Ga5NAs3Bi (R3m)

Ga5NAs3Bi was derived from Ga5NAs3Sb (R3m; itself made from GaAs by substitution) by replacing Sb by Bi.

Method
We optimised the atoms and lattice with plane-wave r2SCAN in VASP, keeping the symmetry. For comparison we relaxed it with PBEsol (VASP), the machine-learned potential PET-OMat-S and BEEF-vdW (VASP).

Computing times, on virtual CPUs of a shared Intel Xeon server
Method | k-points | One run
r2SCAN (VASP) | 9×9×9 | 4.1 min on 8 CPUs
PBEsol (VASP) | 9×9×9 | 3.3 min on 4 CPUs
BEEF-vdW (VASP) | 9×9×9 | 3 min on 8 CPUs
HSE06 (VASP) | 8×8×8 | 4.8 h on 16 CPUs
PET-OMat-S | n/a | under 1 s on 1 CPU
One run is the wall time to compute the 10-atom cell from scratch, at fixed geometry with those k-points, plus any analysis of its bands, orbitals and charges, which differs between methods. HSE06 (VASP) takes its exact exchange from every second k-point along each axis.

A machine-learned potential finds that this structure, once disturbed, distorts and gains at least 67 meV per atom. BEEF-vdW is a GGA with nonlocal correlation for dispersion forces, fitted with surface chemistry in mind. The density of states is a broadened average over interpolated bands, and can be 20% or more from the value at the Fermi level itself.

Structure
The crystal is trigonal (R3m). Its primitive cell in extended XYZ format, in Å:
10
Lattice="-1.9739 3.4189 0 1.9739 3.4189 0 1.9739 -1.1396 -16.3278" pbc="T T T"
N 1.974 3.419 -12.127
Ga 0 2.279 -15.874
Ga 0 4.559 -3.594
Ga 0 2.279 -6.871
Ga 1.974 3.419 -10.182
Ga 1.974 1.14 -12.57
As 0 4.559 -6.006
As 0 2.279 -9.299
As 1.974 1.14 -15.06
Bi 1.974 3.419 -2.301

Properties
Method | Formation energy (eV/atom) | Volume per atom (Å³) | Bulk modulus (GPa) | Density of states at E_F (states/eV per atom)
r2SCAN | −0.134 | 22.04 | n/a | 0.08
PBEsol | −0.045 | 21.92 | n/a | 0.11
PET-OMat-S | −0.043 | 23.01 | 55 | n/a
BEEF-vdW | −0.046 | 23.51 | n/a | 0.13

It has no band gap in r2SCAN. It has none in HSE06 either.

Stability
At 0 K, PET-OMat-S finds it unstable, with imaginary vibration in a supercell of 40 atoms (down to 85i cm⁻¹).